Relaxed structures: TaPd6Te

One point defect at a time was put into TaPd6Te: Te vacancy; Pd-on-Te antisite; C interstitial. The perfect cell has 32 atoms. Its lattice was held, and the atoms relaxed.

A neutral Te vacancy in TaPd6Te (P4/mmm), 32-atom cell, relaxed in r2SCAN:
{"group": "I4/mmm", "cell": {"a": 7.938, "c": 16.408}, "sites": [["Pd", "8f", 0.25, 0.25, 0.25], ["Pd", "8h", 0.248, 0.248, 0], ["Pd", "16n", 0, 0.2488, 0.1333], ["Pd", "16n", 0, 0.25, 0.3641], ["Ta", "4d", 0, 0.5, 0.25], ["Ta", "4e", 0, 0, 0.245], ["Te", "2b", 0, 0, 0.5], ["Te", "4c", 0, 0.5, 0]]}

A neutral Te vacancy in TaPd6Te (P4/mmm), 32-atom cell, relaxed in PBEsol:
{"group": "I4/mmm", "cell": {"a": 7.89, "c": 16.178}, "sites": [["Pd", "8f", 0.25, 0.25, 0.25], ["Pd", "8h", 0.2469, 0.2469, 0], ["Pd", "16n", 0, 0.2487, 0.132], ["Pd", "16n", 0, 0.2496, 0.3659], ["Ta", "4d", 0, 0.5, 0.25], ["Ta", "4e", 0, 0, 0.2452], ["Te", "2b", 0, 0, 0.5], ["Te", "4c", 0, 0.5, 0]]}

A neutral Pd-on-Te antisite in TaPd6Te (P4/mmm), 32-atom cell, relaxed in r2SCAN:
{"group": "I4/mmm", "cell": {"a": 7.938, "c": 16.408}, "sites": [["Pd", "2a", 0, 0, 0], ["Pd", "8f", 0.25, 0.25, 0.25], ["Pd", "8h", 0.2464, 0.2464, 0], ["Pd", "16n", 0, 0.2482, 0.1335], ["Pd", "16n", 0, 0.2504, 0.3642], ["Ta", "4d", 0, 0.5, 0.25], ["Ta", "4e", 0, 0, 0.2463], ["Te", "2b", 0, 0, 0.5], ["Te", "4c", 0, 0.5, 0]]}

A neutral Pd-on-Te antisite in TaPd6Te (P4/mmm), 32-atom cell, relaxed in PBEsol:
{"group": "I4/mmm", "cell": {"a": 7.89, "c": 16.178}, "sites": [["Pd", "2a", 0, 0, 0], ["Pd", "8f", 0.25, 0.25, 0.25], ["Pd", "8h", 0.2466, 0.2466, 0], ["Pd", "16n", 0, 0.2485, 0.1322], ["Pd", "16n", 0, 0.25, 0.3658], ["Ta", "4d", 0, 0.5, 0.25], ["Ta", "4e", 0, 0, 0.2466], ["Te", "2b", 0, 0, 0.5], ["Te", "4c", 0, 0.5, 0]]}

A neutral C interstitial in TaPd6Te (P4/mmm), 32-atom cell, relaxed in r2SCAN:
{"group": "I4mm", "cell": {"a": 7.938, "c": 16.408}, "sites": [["C", "2a", 0, 0, 0.6193], ["Pd", "2a", 0, 0, 0.0011], ["Pd", "2a", 0, 0, 0.2521], ["Pd", "2a", 0, 0, 0.4967], ["Pd", "2a", 0, 0, 0.7485], ["Pd", "4b", 0, 0.5, 0.251], ["Pd", "4b", 0, 0.5, 0.4994], ["Pd", "8d", 0, 0.2485, 0.1385], ["Pd", "8d", 0, 0.2487, 0.8625], ["Pd", "8d", 0, 0.2509, 0.3656], ["Pd", "8d", 0, 0.2554, 0.6344], ["Ta", "8c", 0.2442, 0.2442, 0.2534], ["Te", "8c", 0.2421, 0.2421, 0.9973]]}

A neutral C interstitial in TaPd6Te (P4/mmm), 32-atom cell, relaxed in PBEsol:
{"group": "I4mm", "cell": {"a": 7.89, "c": 16.178}, "sites": [["C", "2a", 0, 0, 0.6187], ["Pd", "2a", 0, 0, 0.0013], ["Pd", "2a", 0, 0, 0.2519], ["Pd", "2a", 0, 0, 0.4952], ["Pd", "2a", 0, 0, 0.7494], ["Pd", "4b", 0, 0.5, 0.2512], ["Pd", "4b", 0, 0.5, 0.4991], ["Pd", "8d", 0, 0.2486, 0.1371], ["Pd", "8d", 0, 0.2489, 0.864], ["Pd", "8d", 0, 0.2509, 0.3665], ["Pd", "8d", 0, 0.2556, 0.6334], ["Ta", "8c", 0.2448, 0.2448, 0.2531], ["Te", "8c", 0.2424, 0.2424, 0.9979]]}
